Crystal record: HfTaMo2 (P4/mmm)

This crystal was derived from TiTaMo2 (P4/mmm; itself made from Ta by substitution) by replacing Ti by Hf.

Structure relaxed by PBEsol in the program VASP. Relaxed separately: the machine-learned potential PET-OMAD-S.

Computing times, on virtual CPUs of a shared server
Method | k-points | One run
PBEsol (VASP) | 13×13×6 | 1.7 min on 1 CPU
r2SCAN (VASP) | 13×13×6 | 3 min on 2 CPUs
PET-OMAD-S | n/a | under 1 s on 1 CPU
One run is the wall time to compute the 4-atom cell from scratch, at fixed geometry with those k-points, plus any analysis of its bands, orbitals and charges, which differs between methods.

The plasma energy is the unscreened one, from the bands' slopes on the Fermi surface, which was sampled on a fine grid of its own, and not on the k-mesh. It is not the plasmon's energy, which is shifted by transitions between bands. Among metals that have been measured, Drude fits to optical data mostly come within 10% of such values for simple and noble metals. They are up to about 40% lower for transition metals and their compounds, and lower still for strongly correlated ones. The mean over directions is a root mean square. Spin-orbit coupling can matter with Hf and Ta: in tests on metals with 5d elements, it lowered the plasma energy by 5% typically and 17% at most. The product ρλ of resistivity and mean free path follows from the Fermi surface alone, which was sampled on a fine grid of its own, and not on the k-mesh. It assumes one mean free path λ for all electrons, and gives neither ρ nor λ by itself. The smaller it is, the less resistivity a thin film's or wire's surfaces add. As a guide to real films it is rough: among metals that have been measured, fits to resistivity against thickness match it for some, and are larger for most, at times tenfold. The mean over directions is a harmonic one. Spin-orbit coupling can matter with Hf and Ta: in tests on W and Pt, it raised ρλ by 10 to 25%.

Method | Formation energy (eV/atom) | Volume per atom (Å³) | Drude plasma energy (mean over directions), in eV | Resistivity times mean free path, ρλ (mean over directions), in 10⁻¹⁶ Ω m²
PBEsol | −0.089 | 16.97 | 7.72 | 5.19
PET-OMAD-S | −0.069 | 17.01 | n/a | n/a

It has no band gap in PBEsol, and the states at the Fermi level are mainly Mo d.

At 0 K, PBEsol finds no imaginary vibration at the zone centre.

The crystal is tetragonal (P4/mmm). Its primitive cell in JSON:
{"lattice_angstrom": [[3.2237, 0.0, 0.0], [0.0, 3.2237, 0.0], [0.0, 0.0, 6.5299]], "species": ["Hf", "Mo", "Mo", "Ta"], "fractional": [[0.0, 0.0, 0.5], [0.5, 0.5, 0.2397], [0.5, 0.5, 0.7603], [0.0, 0.0, 0.0]]}